Relaxed structures: WMoSe2Te2

In WMoSe2Te2, one Se atom in 8 was replaced by S, As or I. All runs used one cell of 24 atoms, in which the atoms and the lattice relaxed.

S substituting for Se in WMoSe2Te2 (P-6m2), 1 in 8, relaxed in rev-vdW-DF2 (VASP):
{"group": "P3m1", "cell": {"a": 6.805, "c": 13.585}, "sites": [["Mo", "1a", 0, 0, 0.5003], ["Mo", "3d", 0.5002, 0.0004, 0.5005], ["S", "1a", 0, 0, 0.8887], ["Se", "1a", 0, 0, 0.1226], ["Se", "3d", 0.5001, 0.0003, 0.8769], ["Se", "3d", 0.5003, 0.0007, 0.1195], ["Te", "1b", "1/3", "2/3", 0.3632], ["Te", "1b", "1/3", "2/3", 0.6375], ["Te", "3d", 0.3328, 0.1664, 0.638], ["Te", "3d", 0.3335, 0.1668, 0.3631], ["W", "1b", "1/3", "2/3", 0.9984], ["W", "3d", 0.3287, 0.1643, 0.9984]]}

As substituting for Se in WMoSe2Te2 (P-6m2), 1 in 8, relaxed in rev-vdW-DF2 (VASP):
{"group": "P3m1", "cell": {"a": 6.845, "c": 13.382}, "sites": [["As", "1a", 0, 0, 0.8744], ["Mo", "1a", 0, 0, 0.5031], ["Mo", "3d", 0.5005, 0.001, 0.5035], ["Se", "1a", 0, 0, 0.1196], ["Se", "3d", 0.002, 0.501, 0.1193], ["Se", "3d", 0.5004, 0.0009, 0.875], ["Te", "1b", "1/3", "2/3", 0.3646], ["Te", "1b", "1/3", "2/3", 0.6414], ["Te", "3d", 0.332, 0.166, 0.6422], ["Te", "3d", 0.3335, 0.1667, 0.3639], ["W", "1b", "1/3", "2/3", 0.9959], ["W", "3d", 0.3324, 0.1662, 0.9964]]}

I substituting for Se in WMoSe2Te2 (P-6m2), 1 in 8, relaxed in rev-vdW-DF2 (VASP):
{"group": "P3m1", "cell": {"a": 6.864, "c": 13.687}, "sites": [["I", "1a", 0, 0, 0.8659], ["Mo", "1a", 0, 0, 0.4989], ["Mo", "3d", 0.0006, 0.5003, 0.4985], ["Se", "1a", 0, 0, 0.1173], ["Se", "3d", 0.0008, 0.5004, 0.1249], ["Se", "3d", 0.0014, 0.5007, 0.882], ["Te", "1b", "1/3", "2/3", 0.3629], ["Te", "1b", "1/3", "2/3", 0.6347], ["Te", "3d", 0.333, 0.1665, 0.363], ["Te", "3d", 0.3345, 0.1672, 0.6339], ["W", "1b", "1/3", "2/3", 0.003], ["W", "3d", 0.3485, 0.1742, 0.0036]]}
